Computed properties of Rb2NaInI3Cl (Pm)

This crystal was built from K2NaInBr4 (P2/m) by replacing K by Rb, then replacing Br by I, then replacing 25% of the I by Cl in an ordered pattern.

HSE06: hybrid DFT (our DFT code), gave the structure
G0W0@r2SCAN: many-body GW (VASP), at the HSE06 geometry
r2SCAN: meta-GGA DFT (our DFT code), relaxed for itself

Computing times, on virtual CPUs of a shared Intel Xeon server
Method | k-points | One run
HSE06 (our DFT code) | 2×4×2 | 5.1 min on 1 CPU
r2SCAN (our DFT code) | 3×5×3 | 2.5 min on 1 CPU
G0W0@r2SCAN (VASP) | 2×4×2 | not given
evGW0@r2SCAN (VASP) | 2×2×2 | not given
One run is the wall time to compute the 8-atom cell from scratch, at fixed geometry with those k-points, plus any analysis of its bands, orbitals and charges, which differs between methods. Semilocal runs correct the energies, forces and stresses of HSE06 (our DFT code) for a coarse k-mesh, and a single run's time leaves them out.

A machine-learned potential finds that this structure, once disturbed, distorts and gains at least 10 meV per atom. The G0W0@r2SCAN gap is rough, as its basis and k-mesh aren't fully converged. Spin-orbit coupling is left out of the properties listed below, though the crystal holds I. The formation energy's elemental references include the I2 molecule. The HSE06 k-mesh is coarse, which can put its gap about 0.05 eV off.

The crystal is monoclinic (Pm). Its primitive cell in fractional coordinates:
a, b, c = 8.447, 4.897, 8.626 Å; α, β, γ = 90°, 107.96°, 90°
Na 0.4672 0.5 0.9669
Rb 0.0006 0 0.9904
Rb 0.0371 0.5 0.5294
Cl 0.2679 0 0.7842
I 0.7382 0 0.2553
I 0.2733 0.5 0.2314
I 0.7189 0.5 0.7513
In 0.4968 0 0.4911

Property | HSE06 | G0W0@r2SCAN | r2SCAN
Band gap (eV) | 3.53 | 4.64 | 3.12
Formation energy (eV/atom) | −1.417 | n/a | −1.533
Volume per atom (Å³) | 42.42 | n/a | 41.45
Harmonic-mean electron mass (m_e) | n/a | n/a | 0.610
Harmonic-mean hole mass (m_e) | n/a | n/a | 1.19

In HSE06 the gap is indirect. The self-consistent evGW0@r2SCAN in the program VASP gives a band gap of 4.75 eV.

At 0 K, HSE06 finds it unstable, with imaginary vibration at the zone centre (down to 54i cm⁻¹).